Relaxed structures: ScGaO3

Films of ScGaO3 with (11-20) faces were cut to different thicknesses. Each has the bulk's composition, and bare surfaces. The in-plane lattice was held at the bulk's, and all atoms relaxed.

The (11-20) surface of ScGaO3 (R3c), 5.2 Å film, relaxed in PBE (VASP):
20
Lattice="7.6235 0 0 -0.4498 5.5291 0 0 0 17.7003" pbc="T T F"
O 6.402 2.363 6.75
O 0.45 4.88 6.665
O 2.861 1.074 6.984
Sc 0.686 1.324 7.227
Sc 4.759 1.227 7.703
Ga 6.775 3.934 7.654
Ga 2.06 4.816 7.802
O 3.905 4.668 8.172
O 6.672 0.293 8.265
O 1.299 3.068 8.425
O 1.524 0.303 9.276
O 6.447 3.057 9.435
O 4.13 1.903 9.528
Ga 2.285 2.051 9.899
Ga 7 1.169 10.046
Sc 4.534 3.991 9.997
Sc 0.461 4.089 10.473
O 2.636 3.838 10.717
O 0.674 2.116 11.035
O 6.177 5.128 10.951

The (11-20) surface of ScGaO3 (R3c), 7.8 Å film, relaxed in PBE (VASP):
30
Lattice="7.6235 0 0 -0.4498 5.5291 0 0 0 20.3149" pbc="T T F"
O 5.711 2.736 6.614
O 2.918 0.773 6.791
O 0.385 4.755 6.849
Sc 1.041 1.197 7.528
Sc 4.758 1.28 7.505
Ga 6.388 4.138 7.547
Ga 2.235 4.557 7.668
O 4.12 4.648 8.141
O 6.742 0.692 8.309
O 1.682 2.906 8.486
O 1.887 0.118 9.233
O 4.353 1.895 9.439
O 6.546 3.495 9.377
Ga 6.419 1.558 10.042
Sc 4.562 3.956 10.026
Ga 2.607 1.558 10.273
Sc 0.75 3.956 10.289
O 0.541 1.895 10.875
O 2.734 3.495 10.938
O 5.699 0.118 11.082
O 5.494 2.906 11.829
O 2.93 0.692 12.006
O 0.308 4.648 12.174
Ga 6.047 4.557 12.647
Sc 4.853 1.197 12.787
Sc 0.946 1.28 12.81
Ga 2.576 4.138 12.768
O 6.73 0.773 13.524
O 4.196 4.755 13.466
O 1.899 2.736 13.701

The (11-20) surface of ScGaO3 (R3c), 10.5 Å film, relaxed in PBE (VASP):
40
Lattice="7.6235 0 0 -0.4498 5.5291 0 0 0 22.9295" pbc="T T F"
O 5.685 2.713 6.568
O 2.925 0.728 6.781
O 0.347 4.727 6.893
Sc 1.016 1.148 7.527
Sc 4.767 1.282 7.515
Ga 6.309 4.118 7.54
Ga 2.282 4.549 7.667
O 4.18 4.642 8.145
O 6.741 0.736 8.344
O 1.742 2.886 8.496
O 1.915 0.121 9.213
O 4.359 1.914 9.442
O 6.541 3.496 9.355
Ga 6.386 1.556 10.098
Sc 4.594 3.993 10.105
Ga 2.598 1.64 10.193
Sc 0.743 3.95 10.189
O 0.565 1.907 10.848
O 2.727 3.578 10.988
O 5.765 0.08 11.168
O 5.54 2.844 11.761
O 2.952 0.813 11.942
O 0.34 4.671 12.082
Sc 0.968 1.185 12.741
Ga 2.374 4.404 12.736
Sc 4.819 1.229 12.824
Ga 6.161 4.321 12.831
O 4.134 4.679 13.487
O 6.766 0.731 13.574
O 1.69 2.886 13.716
O 1.967 0.121 14.434
O 6.516 3.5 14.586
O 4.405 1.877 14.785
Ga 2.507 1.784 15.263
Ga 6.534 1.353 15.39
Sc 0.791 3.912 15.402
Sc 4.542 4.046 15.414
O 0.572 1.962 16.036
O 2.7 3.493 16.149
O 5.461 5.478 16.361
